Relaxed structures from a DFT study of Pt on Zr's site in ZrO2 (P21/c)

They can include metastable forms and reference structures, such as a clean host or a free molecule. Learned potentials proposed many of the starting structures, and made any amorphous part.

A periodic cell (O48PtZr23), relaxed in r2SCAN:
72
Lattice="6.0144 -5.2253 -5.2696 6.0144 5.2253 -5.2696 3.4302 0 10.5104" pbc="T T T"
O 8.528 0.881 -7.063
Zr 10.226 -0.245 -6.776
Zr 7.299 -2.878 -6.371
Zr 7.351 2.427 -6.369
O 9.039 -1.778 -6.036
O 10.918 1.268 -5.43
O 11.366 -1.296 -5.159
O 6.246 -1.216 -5.157
O 6.259 4.135 -5.089
O 7.995 -3.601 -4.414
O 8.088 1.764 -4.444
Zr 9.845 2.81 -4.191
Zr 9.754 -2.451 -4.149
Zr 12.06 0.196 -3.774
Zr 6.906 0.238 -3.742
O 8.623 -0.885 -3.455
O 5.386 -3.968 -2.829
O 10.48 1.328 -2.784
O 5.343 1.381 -2.74
O 5.814 -1.359 -2.53
O 10.957 -1.361 -2.54
O 5.907 3.893 -2.507
O 12.789 0.87 -1.868
O 7.722 -4.322 -1.823
O 2.52 0.872 -1.832
O 7.668 0.863 -1.817
Zr 14.562 -0.154 -1.551
Zr 4.239 -0.215 -1.542
Zr 9.408 -0.22 -1.545
Zr 6.476 -2.806 -1.13
Zr 6.504 2.376 -1.079
O 3.081 -1.752 -0.831
O 8.218 -1.744 -0.834
O 8.221 3.505 -0.822
O 4.912 1.253 -0.109
O 10.059 1.268 -0.132
O 5.412 -1.281 0.094
O 10.551 -1.266 0.099
O 7.241 -3.508 0.767
O 7.257 1.726 0.805
O 12.392 1.723 0.795
Zr 8.972 -2.398 1.078
Zr 8.975 2.847 1.104
Zr 6.057 0.213 1.51
Zr 11.2 0.218 1.517
O 2.708 -0.877 1.803
O 7.782 -0.889 1.805
Pt 0.983 0.091 1.791
O 7.771 4.344 1.799
O 12.924 -0.906 1.852
O 9.659 -3.898 2.43
O 4.488 1.325 2.51
O 9.645 1.348 2.499
O 4.971 -1.357 2.735
O 10.1 -1.353 2.73
O 10.11 3.888 2.744
O 6.825 0.901 3.412
Zr 8.541 -0.21 3.723
Zr 3.462 -0.238 3.752
Zr 5.652 2.408 4.14
Zr 5.63 -2.846 4.151
O 7.296 -1.671 4.445
O 7.389 3.513 4.439
O 9.021 -3.758 4.907
O 4.079 1.27 5.111
O 9.203 1.328 5.127
O 4.538 -1.275 5.377
O 6.407 1.755 6.048
Zr 8.141 -2.422 6.31
Zr 8.135 2.883 6.335
Zr 5.238 0.226 6.759
O 6.94 -0.88 7.059

A periodic cell (O48PtZr23, charge +2), relaxed in r2SCAN:
72
Lattice="6.0144 -5.2253 -5.2696 6.0144 5.2253 -5.2696 3.4302 0 10.5104" pbc="T T T"
O 8.544 0.892 -7.091
Zr 10.219 -0.238 -6.784
Zr 7.338 -2.838 -6.364
Zr 7.352 2.392 -6.38
O 9.05 -1.775 -6.054
O 10.895 1.293 -5.414
O 11.381 -1.279 -5.183
O 6.229 -1.273 -5.148
O 6.272 4.032 -5.125
O 8.063 -3.57 -4.462
O 8.1 1.722 -4.467
Zr 9.815 2.787 -4.201
Zr 9.819 -2.422 -4.144
Zr 12.07 0.198 -3.772
Zr 6.908 0.218 -3.737
O 8.626 -0.899 -3.457
O 5.357 -3.934 -2.778
O 10.507 1.326 -2.785
O 5.34 1.395 -2.731
O 5.889 3.962 -2.584
O 10.973 -1.365 -2.546
O 5.778 -1.34 -2.519
O 7.652 -4.302 -1.978
O 12.834 0.877 -1.856
O 2.51 0.889 -1.831
O 7.674 0.875 -1.836
Zr 9.403 -0.226 -1.555
Zr 14.541 -0.234 -1.578
Zr 4.228 -0.186 -1.519
Zr 6.46 -2.771 -1.098
Zr 6.512 2.39 -1.102
O 8.204 3.541 -0.852
O 3.057 -1.726 -0.802
O 8.204 -1.742 -0.829
O 4.916 1.27 -0.107
O 10.06 1.268 -0.15
O 5.389 -1.278 0.111
O 10.535 -1.278 0.091
O 7.263 -3.551 0.726
O 7.259 1.723 0.777
O 12.382 1.728 0.784
Zr 8.963 -2.393 1.092
Zr 8.987 2.827 1.079
Zr 6.058 0.221 1.511
Zr 11.198 0.205 1.5
Pt 0.878 0.196 1.606
O 7.754 -0.912 1.813
O 12.921 -0.909 1.836
O 2.504 -0.836 1.762
O 7.773 4.317 1.805
O 9.597 -3.877 2.545
O 4.469 1.329 2.52
O 9.634 1.335 2.49
O 4.853 -1.348 2.712
O 10.108 -1.343 2.729
O 10.106 3.873 2.731
O 6.796 0.86 3.428
Zr 3.426 -0.202 3.747
Zr 8.543 -0.215 3.714
Zr 5.613 -2.849 4.137
Zr 5.628 2.391 4.151
O 7.365 -1.768 4.43
O 7.389 3.463 4.43
O 4.031 1.261 5.143
O 9.204 1.29 5.13
O 9.24 -4.026 5.261
O 4.537 -1.267 5.358
O 6.362 1.741 6.063
Zr 8.064 -2.361 6.349
Zr 8.091 2.831 6.344
Zr 5.18 0.224 6.789
O 6.903 -0.86 7.069

A periodic cell (O48PtZr23, charge -2), relaxed in r2SCAN:
72
Lattice="6.0144 -5.2253 -5.2696 6.0144 5.2253 -5.2696 3.4302 0 10.5104" pbc="T T T"
O 8.48 0.792 -7.056
Zr 10.343 -0.195 -6.845
Zr 7.362 2.358 -6.39
Zr 7.414 -2.829 -6.35
O 9.104 -1.714 -6.084
O 10.926 1.255 -5.32
O 6.26 -1.282 -5.162
O 6.199 3.803 -5.199
O 11.458 -1.251 -5.142
O 8.092 1.777 -4.439
O 8.081 -3.273 -4.342
Zr 9.866 -2.348 -4.174
Zr 9.848 2.836 -4.185
Zr 4.723 -2.451 -4.116
Zr 6.928 0.204 -3.766
Zr 12.073 0.24 -3.734
O 8.714 -0.793 -3.476
O 5.358 1.272 -2.784
O 10.5 1.361 -2.729
O 5.124 -3.756 -2.596
O 5.885 -1.329 -2.544
O 10.996 -1.329 -2.516
O 5.688 3.736 -2.456
O 2.624 0.947 -1.897
O 7.666 0.854 -1.818
O 12.827 0.853 -1.806
O 7.649 -4.368 -1.609
Zr 14.567 -0.251 -1.566
Zr 4.272 -0.239 -1.56
Zr 9.396 -0.22 -1.532
Zr 6.475 -2.873 -1.137
Zr 6.476 2.383 -1.13
O 3.11 -1.801 -0.882
O 8.247 3.428 -0.883
O 8.236 -1.745 -0.835
O 4.906 1.271 -0.13
O 10.055 1.262 -0.126
O 5.41 -1.258 0.088
O 10.556 -1.272 0.107
Pt 1.201 0.189 0.733
O 7.231 1.753 0.828
O 12.361 1.756 0.815
O 7.205 -3.419 0.89
Zr 8.97 -2.408 1.088
Zr 8.979 2.827 1.063
Zr 6.046 0.213 1.515
Zr 11.211 0.212 1.516
O 2.722 -0.76 1.661
O 7.804 -0.851 1.782
O 12.92 -0.874 1.763
O 7.816 4.37 1.777
O 9.669 -3.911 2.491
O 9.616 1.344 2.487
O 4.494 1.371 2.504
O 10.108 -1.375 2.731
O 4.956 -1.345 2.713
O 10.148 3.868 2.708
O 6.8 0.845 3.442
Zr 3.287 -0.172 3.669
Zr 8.54 -0.248 3.724
Zr 5.627 2.381 4.146
Zr 5.621 -2.818 4.151
O 7.365 -1.769 4.413
O 7.343 3.474 4.411
O 9.139 -3.956 5.096
O 9.208 1.226 5.115
O 4.052 1.265 5.133
O 4.531 -1.266 5.347
O 6.389 1.721 6.035
Zr 8.112 2.83 6.386
Zr 5.212 0.21 6.754
O 6.945 -0.896 7.042

A periodic cell (O48PtZr23, charge -4), relaxed in r2SCAN:
72
Lattice="6.0144 -5.2253 -5.2696 6.0144 5.2253 -5.2696 3.4302 0 10.5104" pbc="T T T"
O 8.447 0.795 -7.055
Zr 10.319 -0.212 -6.826
Zr 7.341 2.423 -6.364
O 9.087 -1.728 -6.155
O 10.885 1.21 -5.292
O 6.192 3.858 -5.302
O 6.31 -1.284 -5.178
O 11.418 -1.311 -5.132
O 8.208 -3.519 -4.757
O 8.078 1.756 -4.442
Zr 4.771 -2.491 -4.158
Zr 9.796 -2.418 -4.21
Zr 9.843 2.826 -4.154
Zr 6.915 0.199 -3.766
Zr 12.084 0.218 -3.764
O 8.684 -0.839 -3.495
Pt 7.641 -4.072 -2.993
O 5.354 1.31 -2.8
O 10.477 1.341 -2.718
O 4.989 -3.725 -2.558
O 5.85 -1.299 -2.548
O 10.976 -1.324 -2.522
O 5.702 3.763 -2.471
O 2.554 0.866 -1.937
O 7.651 0.821 -1.813
O 12.798 0.809 -1.805
Zr 4.255 -0.24 -1.589
Zr 9.404 -0.23 -1.543
Zr 14.611 -0.218 -1.536
O 7.373 -4.68 -1.09
Zr 6.429 -2.845 -1.068
Zr 6.472 2.39 -1.144
O 3.089 -1.767 -0.859
O 8.304 3.318 -0.879
O 8.214 -1.746 -0.804
O 4.93 1.246 -0.175
O 10.069 1.246 -0.117
O 5.382 -1.252 0.084
O 10.554 -1.268 0.088
O 7.23 1.768 0.829
O 12.381 1.759 0.795
O 7.123 -3.292 1.033
Zr 8.955 -2.396 1.073
Zr 8.987 2.825 1.07
Zr 6.075 0.208 1.506
Zr 11.223 0.228 1.517
O 12.932 -0.849 1.735
O 7.832 4.388 1.747
O 7.86 -0.786 1.764
O 2.77 -0.964 1.852
O 9.666 -3.911 2.41
O 4.62 1.358 2.462
O 9.617 1.371 2.497
O 5.089 -1.356 2.744
O 10.104 -1.359 2.685
O 10.168 3.89 2.666
O 6.853 0.867 3.452
Zr 3.299 -0.256 3.681
Zr 8.557 -0.23 3.723
Zr 10.775 -2.865 4.048
Zr 5.655 -2.843 4.132
Zr 5.641 2.396 4.121
O 7.371 -1.739 4.392
O 7.311 3.52 4.391
O 9.109 -3.84 4.952
O 9.198 1.226 5.124
O 4.06 1.277 5.083
O 4.545 -1.281 5.339
O 6.409 1.755 6.028
Zr 8.176 2.896 6.325
Zr 5.244 0.206 6.692
O 6.967 -0.894 6.988

A periodic cell (O48PtZr23, charge -3, atomic moments summing to 0.9 μB), relaxed in r2SCAN:
72
Lattice="6.0144 -5.2253 -5.2696 6.0144 5.2253 -5.2696 3.4302 0 10.5104" pbc="T T T"
O 8.478 0.78 -7.054
Zr 10.344 -0.207 -6.846
Zr 7.371 2.368 -6.394
Zr 7.393 -2.87 -6.314
O 9.107 -1.72 -6.092
O 10.947 1.232 -5.325
O 6.162 3.756 -5.258
O 6.268 -1.265 -5.161
O 11.465 -1.264 -5.146
O 8.086 -3.276 -4.359
O 8.096 1.777 -4.445
Zr 9.853 -2.357 -4.187
Zr 9.871 2.829 -4.173
Zr 4.723 -2.454 -4.124
Zr 6.93 0.208 -3.773
Zr 12.083 0.232 -3.729
O 8.714 -0.789 -3.48
O 5.365 1.274 -2.79
O 10.49 1.354 -2.732
O 5.131 -3.763 -2.596
O 5.894 -1.329 -2.545
O 10.989 -1.332 -2.525
O 5.693 3.733 -2.468
O 2.651 0.969 -1.934
O 7.666 0.849 -1.811
O 12.803 0.852 -1.81
O 7.66 -4.379 -1.58
Zr 4.269 -0.239 -1.569
Zr 9.398 -0.22 -1.534
Zr 14.596 -0.215 -1.533
Zr 6.477 -2.881 -1.142
Zr 6.474 2.382 -1.131
O 3.141 -1.825 -0.894
O 8.239 3.419 -0.864
O 8.244 -1.756 -0.845
O 4.911 1.263 -0.134
O 10.046 1.26 -0.124
O 5.421 -1.263 0.085
O 10.555 -1.268 0.103
Pt 1.225 0.137 0.63
O 7.228 1.76 0.831
O 12.337 1.772 0.835
O 7.205 -3.41 0.901
Zr 8.98 -2.414 1.086
Zr 8.977 2.833 1.072
Zr 6.053 0.207 1.515
Zr 11.207 0.21 1.518
O 2.787 -0.851 1.765
O 12.92 -0.87 1.759
O 7.822 -0.838 1.766
O 7.827 4.379 1.791
O 9.678 -3.926 2.47
O 9.622 1.35 2.49
O 4.495 1.359 2.497
O 5.047 -1.357 2.725
O 10.1 -1.388 2.728
O 10.169 3.872 2.696
O 6.823 0.877 3.419
Zr 3.297 -0.199 3.667
Zr 8.545 -0.25 3.723
Zr 5.633 2.386 4.133
Zr 5.63 -2.821 4.156
O 7.313 -1.692 4.433
O 7.307 3.511 4.417
O 8.954 -3.791 4.995
O 9.208 1.217 5.111
O 4.067 1.276 5.13
O 4.513 -1.262 5.342
O 6.403 1.715 6.013
Zr 8.106 2.83 6.37
Zr 5.218 0.21 6.745
O 6.948 -0.885 7.041

A periodic cell (O48PtZr23, charge -1, atomic moments summing to 0.9 μB), relaxed in r2SCAN:
72
Lattice="6.0144 -5.2253 -5.2696 6.0144 5.2253 -5.2696 3.4302 0 10.5104" pbc="T T T"
O 8.519 0.9 -7.081
Zr 10.245 -0.236 -6.797
Zr 7.338 -2.866 -6.358
Zr 7.341 2.429 -6.363
O 9.057 -1.718 -6.075
O 10.928 1.271 -5.423
O 6.245 -1.215 -5.157
O 11.394 -1.273 -5.135
O 6.241 4.082 -5.092
O 8.063 -3.441 -4.475
O 8.092 1.763 -4.445
Zr 9.773 -2.421 -4.173
Zr 9.854 2.815 -4.193
Zr 6.916 0.231 -3.751
Zr 12.062 0.203 -3.763
O 8.65 -0.851 -3.45
O 5.366 -3.972 -2.812
O 5.339 1.29 -2.768
O 10.487 1.34 -2.776
O 5.83 -1.385 -2.539
O 10.972 -1.343 -2.515
O 5.711 3.746 -2.439
O 12.8 0.874 -1.854
O 7.739 -4.31 -1.813
O 2.536 0.871 -1.84
O 7.668 0.864 -1.816
Zr 4.249 -0.233 -1.554
Zr 9.407 -0.219 -1.54
Zr 14.572 -0.163 -1.531
Zr 6.486 -2.828 -1.137
Zr 6.477 2.36 -1.088
O 3.078 -1.753 -0.827
O 8.217 -1.737 -0.828
O 8.206 3.502 -0.828
O 4.911 1.253 -0.122
O 10.056 1.274 -0.133
O 5.418 -1.277 0.087
O 10.543 -1.266 0.105
O 7.241 -3.498 0.784
O 7.248 1.731 0.822
O 12.39 1.729 0.789
Zr 8.975 -2.397 1.088
Zr 8.963 2.849 1.1
Zr 6.052 0.216 1.514
Zr 11.195 0.227 1.518
O 2.734 -0.881 1.797
O 7.78 -0.885 1.808
O 12.896 -0.884 1.808
Pt 0.989 0.068 1.791
O 7.781 4.353 1.807
O 9.665 -3.901 2.43
O 4.495 1.337 2.504
O 9.623 1.358 2.498
O 4.994 -1.353 2.737
O 10.095 -1.345 2.733
O 10.115 3.891 2.742
O 6.822 0.897 3.419
Zr 3.443 -0.239 3.738
Zr 8.541 -0.212 3.726
Zr 5.645 2.408 4.139
Zr 5.636 -2.843 4.152
O 7.303 -1.676 4.445
O 7.372 3.515 4.44
O 9.042 -3.765 4.914
O 4.074 1.268 5.111
O 9.202 1.319 5.122
O 4.528 -1.272 5.371
O 6.4 1.74 6.048
Zr 8.156 -2.442 6.315
Zr 8.118 2.869 6.357
Zr 5.231 0.218 6.761
O 6.931 -0.908 7.062

A periodic cell (O48PtZr23, charge +1, atomic moments summing to 0.9 μB), relaxed in r2SCAN:
72
Lattice="6.0144 -5.2253 -5.2696 6.0144 5.2253 -5.2696 3.4302 0 10.5104" pbc="T T T"
O 8.543 0.896 -7.076
Zr 10.21 -0.255 -6.776
Zr 7.356 2.422 -6.374
O 9.031 -1.778 -6.012
O 10.919 1.271 -5.439
O 11.37 -1.294 -5.161
O 6.248 -1.218 -5.163
O 6.256 4.156 -5.078
O 8.106 1.736 -4.455
O 7.949 -3.648 -4.396
Zr 9.859 2.774 -4.205
Zr 9.817 -2.418 -4.138
Zr 12.082 0.202 -3.777
Zr 6.905 0.233 -3.741
O 8.609 -0.927 -3.444
O 5.412 -3.978 -2.85
O 10.483 1.312 -2.794
O 5.35 1.388 -2.736
O 10.969 -1.368 -2.551
O 5.806 -1.365 -2.534
O 5.924 3.916 -2.515
O 12.794 0.877 -1.875
O 7.723 -4.327 -1.813
O 2.513 0.885 -1.808
O 7.675 0.861 -1.824
Zr 4.237 -0.212 -1.539
Zr 9.414 -0.22 -1.547
Zr 14.565 -0.147 -1.549
Zr 6.483 -2.792 -1.125
Zr 6.515 2.37 -1.08
O 3.07 -1.733 -0.803
O 8.219 -1.738 -0.831
O 8.226 3.502 -0.826
O 4.9 1.256 -0.102
O 10.062 1.273 -0.14
O 5.408 -1.283 0.096
O 10.555 -1.261 0.091
O 7.244 -3.501 0.763
O 7.254 1.725 0.798
O 12.397 1.718 0.783
Zr 8.972 -2.389 1.074
Zr 8.981 2.841 1.108
Zr 6.056 0.21 1.51
Zr 11.204 0.222 1.505
O 2.63 -0.927 1.839
O 7.774 -0.89 1.811
Pt 0.996 0.102 1.787
O 7.781 4.346 1.795
O 12.923 -0.913 1.863
O 9.658 -3.891 2.424
O 4.465 1.314 2.504
O 9.649 1.343 2.495
O 4.937 -1.362 2.722
O 10.097 -1.343 2.721
O 10.111 3.888 2.752
O 6.816 0.904 3.407
Zr 8.535 -0.2 3.72
Zr 3.473 -0.232 3.779
Zr 10.705 -2.851 4.1
Zr 5.63 -2.846 4.145
Zr 5.659 2.41 4.147
O 7.288 -1.66 4.448
O 7.395 3.516 4.442
O 9.029 -3.747 4.902
O 4.084 1.274 5.116
O 9.21 1.334 5.127
O 4.54 -1.271 5.384
O 6.41 1.751 6.051
Zr 8.128 -2.413 6.298
Zr 8.132 2.879 6.333
Zr 5.235 0.225 6.767
O 6.931 -0.881 7.074

A periodic cell (O48PtZr23, charge -1, atomic moments summing to 0.9 μB), relaxed in r2SCAN:
72
Lattice="6.0144 -5.2253 -5.2696 6.0144 5.2253 -5.2696 3.4302 0 10.5104" pbc="T T T"
O 8.533 0.85 -7.079
Zr 10.257 -0.236 -6.813
Zr 7.313 -2.885 -6.372
Zr 7.334 2.434 -6.395
O 9.065 -1.775 -6.076
O 10.924 1.268 -5.423
O 6.216 3.928 -5.292
O 11.397 -1.276 -5.185
O 6.262 -1.245 -5.168
O 8.082 1.77 -4.46
O 8.022 -3.51 -4.402
Zr 9.774 -2.428 -4.178
Zr 9.833 2.833 -4.202
Zr 6.912 0.232 -3.761
Zr 12.064 0.216 -3.776
O 8.641 -0.862 -3.473
O 5.373 -3.925 -2.795
O 10.472 1.342 -2.79
O 5.345 1.369 -2.767
O 10.958 -1.351 -2.556
O 5.892 3.877 -2.55
O 5.837 -1.356 -2.542
O 12.783 0.843 -1.853
O 2.524 0.857 -1.836
O 7.666 0.865 -1.835
O 7.768 -4.295 -1.558
Zr 4.252 -0.223 -1.562
Zr 9.41 -0.211 -1.555
Zr 14.579 -0.195 -1.578
Zr 6.49 -2.805 -1.108
Zr 6.495 2.386 -1.117
O 3.093 -1.768 -0.866
O 8.244 3.464 -0.867
O 8.218 -1.704 -0.817
O 4.913 1.263 -0.134
O 10.069 1.275 -0.149
O 5.406 -1.259 0.081
O 10.557 -1.257 0.093
O 7.249 1.745 0.789
O 12.392 1.74 0.789
O 7.191 -3.41 0.874
Zr 8.976 -2.389 1.082
Zr 8.986 2.84 1.061
Zr 6.061 0.223 1.5
Zr 11.223 0.221 1.506
O 12.943 -0.897 1.808
O 2.72 -0.84 1.772
O 7.806 -0.846 1.785
Pt 0.993 0.171 1.8
O 7.789 4.361 1.756
O 9.67 -3.903 2.425
O 4.486 1.334 2.494
O 9.645 1.349 2.479
O 4.997 -1.357 2.708
O 10.108 -1.364 2.723
O 10.138 3.881 2.656
O 6.821 0.897 3.406
Zr 3.435 -0.221 3.734
Zr 8.544 -0.22 3.708
Zr 5.643 -2.844 4.123
Zr 5.637 2.408 4.13
O 7.321 -1.694 4.418
O 7.318 3.532 4.41
O 9.047 -3.809 4.916
O 4.093 1.279 5.123
O 9.203 1.269 5.106
O 4.547 -1.26 5.33
O 6.424 1.742 6.03
Zr 8.159 -2.434 6.304
Zr 8.153 2.881 6.285
Zr 5.244 0.222 6.737
O 6.961 -0.878 7.031

A periodic cell (O48PtZr23, charge -4), relaxed in r2SCAN:
72
Lattice="6.0144 -5.2253 -5.2696 6.0144 5.2253 -5.2696 3.4302 0 10.5104" pbc="T T T"
O 8.509 0.862 -7.074
Zr 10.3 -0.246 -6.783
Zr 7.357 -2.912 -6.371
Zr 7.332 2.433 -6.35
O 9.017 -1.681 -6.062
O 10.862 1.251 -5.306
O 6.166 3.868 -5.299
O 6.273 -1.251 -5.189
O 11.397 -1.308 -5.139
O 8.062 1.758 -4.419
Zr 9.838 -2.395 -4.193
Zr 9.81 2.881 -4.112
Zr 6.904 0.193 -3.753
Zr 12.146 0.266 -3.837
Pt 6.976 -3.906 -3.506
O 8.653 -0.885 -3.467
O 5.352 1.299 -2.805
O 10.449 1.342 -2.736
O 5.156 -3.831 -2.566
O 5.808 -1.291 -2.516
O 10.986 -1.334 -2.541
O 5.678 3.74 -2.446
O 2.568 0.919 -1.974
O 7.649 0.786 -1.795
O 12.769 0.815 -1.845
Zr 4.241 -0.23 -1.564
Zr 9.426 -0.232 -1.554
Zr 14.566 -0.24 -1.565
Zr 6.471 -2.864 -1.059
Zr 6.484 2.367 -1.14
O 8.265 -1.831 -0.861
O 8.295 3.284 -0.878
O 7.365 -4.726 -0.78
O 3.049 -1.719 -0.805
O 4.976 1.244 -0.163
O 10.072 1.255 -0.123
O 5.377 -1.262 0.079
O 10.552 -1.25 0.095
O 2.455 1.462 0.504
O 12.395 1.74 0.776
O 7.21 1.79 0.859
O 7.093 -3.171 1.1
Zr 8.971 -2.389 1.103
Zr 8.991 2.809 1.063
Zr 6.039 0.204 1.527
Zr 11.234 0.234 1.521
O 7.881 -0.729 1.73
O 7.834 4.374 1.749
O 12.911 -0.881 1.784
O 2.683 -0.914 1.931
O 9.669 -3.917 2.414
O 4.47 1.345 2.505
O 9.637 1.359 2.502
O 5.086 -1.361 2.699
O 10.113 -1.381 2.72
O 10.162 3.877 2.665
O 6.815 0.878 3.43
Zr 3.079 -0.167 3.72
Zr 8.55 -0.218 3.705
Zr 5.625 -2.824 4.1
Zr 5.607 2.386 4.127
O 7.345 -1.71 4.396
O 7.275 3.527 4.412
O 9.028 -3.84 4.867
O 9.192 1.239 5.113
O 4.04 1.307 5.115
O 4.499 -1.251 5.31
O 6.416 1.726 6.001
Zr 8.185 -2.446 6.328
Zr 8.161 2.888 6.329
Zr 5.218 0.213 6.685
O 6.936 -0.912 7.022

A periodic cell (O96PtZr47), relaxed in r2SCAN:
144
Lattice="-4.2916 10.4506 -5.2504 -4.2916 -10.4506 -5.2504 -6.8758 0 10.5295" pbc="T T T"
Pt -7.596 0.098 -8.713
O -9.211 1.272 -8.059
O -8.689 -1.336 -7.748
O -6.917 -4.33 -7.065
O -6.882 0.904 -7.049
Zr -10.36 -0.217 -6.763
Zr -8.123 2.428 -6.355
Zr -8.088 -2.844 -6.318
O -6.372 -1.715 -6.052
O -6.387 3.495 -6.058
O -4.71 -8.991 -5.568
O -4.538 -3.941 -5.362
O -9.687 1.286 -5.387
O -4.536 1.274 -5.361
O -4.529 6.54 -5.359
O -9.209 -1.261 -5.13
O -7.348 -3.484 -4.416
O -7.359 1.742 -4.446
O -7.349 6.983 -4.419
Zr -5.605 -7.647 -4.183
Zr -5.604 8.106 -4.157
Zr -10.781 -2.401 -4.134
Zr -5.618 -2.39 -4.135
Zr -5.634 2.846 -4.139
Zr -8.535 -5.02 -3.709
Zr -3.398 -5.002 -3.721
Zr -8.54 0.222 -3.721
Zr -3.39 0.231 -3.715
Zr -8.546 5.462 -3.711
Zr -3.395 5.465 -3.718
O -6.815 -6.105 -3.427
O -11.957 -0.879 -3.428
O -6.811 -0.867 -3.432
O -6.822 4.361 -3.431
O -10.12 -3.883 -2.72
O -4.962 -3.878 -2.726
O -10.117 1.343 -2.736
O -4.986 1.359 -2.738
O -4.969 6.608 -2.721
O -4.501 -6.587 -2.507
O -9.63 -1.345 -2.5
O -4.484 -1.34 -2.502
O -9.644 3.882 -2.484
O -4.494 3.903 -2.503
O -7.793 -4.352 -1.791
O -2.639 -4.351 -1.793
O -12.941 0.864 -1.802
O -7.798 0.874 -1.797
O -2.677 0.877 -1.814
O -7.796 6.102 -1.794
Zr -6.066 -5.441 -1.521
Zr -11.213 -0.219 -1.507
Zr -6.062 -0.212 -1.511
Zr -6.065 5.017 -1.509
Zr -8.973 -2.828 -1.085
Zr -3.807 -2.82 -1.083
Zr -8.986 2.395 -1.078
Zr -3.833 2.409 -1.091
Zr -8.987 7.612 -1.078
O -7.25 -6.951 -0.791
O -12.373 -1.758 -0.806
O -7.238 -1.744 -0.801
O -2.057 -1.732 -0.812
O -7.256 3.493 -0.801
O -2.152 3.555 -0.8
O -7.243 8.705 -0.805
O -10.551 -3.96 -0.093
O -5.389 -3.949 -0.1
O -10.558 1.26 -0.09
O -5.409 1.273 -0.103
O -10.557 6.478 -0.087
O -5.386 6.493 -0.095
O -10.068 -6.492 0.133
O -4.914 -6.486 0.126
O -10.053 -1.273 0.133
O -4.909 -1.262 0.13
O -4.934 3.959 0.129
O -10.1 3.932 0.156
O -8.213 -8.717 0.82
O -8.221 -3.493 0.844
O -8.224 1.738 0.835
O -3.082 1.744 0.822
O -8.226 6.957 0.838
O -13.38 -3.459 0.85
O -13.469 1.627 0.883
Zr -6.491 -7.617 1.117
Zr -11.624 -2.418 1.108
Zr -6.488 -2.398 1.121
Zr -11.714 2.782 1.15
Zr -6.497 2.835 1.117
Zr -9.402 0.216 1.538
Zr -4.253 0.225 1.533
Zr -9.426 5.435 1.546
Zr -9.403 -5.021 1.553
O -12.751 -0.874 1.835
O -7.67 -0.871 1.825
O -2.514 -0.877 1.842
O -7.687 4.354 1.831
O -7.688 -6.126 1.858
O -12.849 4.337 1.86
O -10.969 -3.89 2.535
O -5.84 -3.887 2.537
O -10.975 1.329 2.545
O -5.82 1.343 2.522
O -10.988 6.57 2.541
O -10.516 -6.588 2.766
O -10.482 -1.359 2.768
O -5.345 -1.346 2.761
O -10.52 3.87 2.768
O -5.354 3.884 2.756
O -10.503 9.108 2.782
O -8.659 -4.382 3.484
O -8.656 0.869 3.468
O -3.483 0.888 3.45
O -8.67 6.105 3.473
Zr -6.922 -0.221 3.746
Zr -6.929 5.015 3.741
Zr -6.937 -5.481 3.778
Zr -12.072 -5.446 3.76
Zr -11.998 -0.24 3.783
Zr -12.069 5.022 3.762
Zr -9.883 -8.112 4.182
Zr -9.823 -2.85 4.181
Zr -9.833 2.403 4.174
Zr -4.685 2.4 4.161
Zr -9.829 7.648 4.179
O -8.146 -7 4.518
O -8.098 -1.752 4.457
O -8.104 3.486 4.45
O -6.252 1.27 5.135
O -10.936 -6.459 5.397
O -10.908 -1.27 5.4
O -5.781 -1.276 5.39
O -10.938 3.98 5.397
O -10.926 9.356 5.451
O -9.082 -3.489 6.105
O -9.091 1.757 6.096
Zr -7.357 -2.384 6.394
Zr -7.351 2.836 6.373
Zr -5.103 0.214 6.781
O -8.537 -0.858 7.083
O -8.54 4.365 7.081
O -6.669 1.324 7.725
Zr -7.779 -0.155 9.018
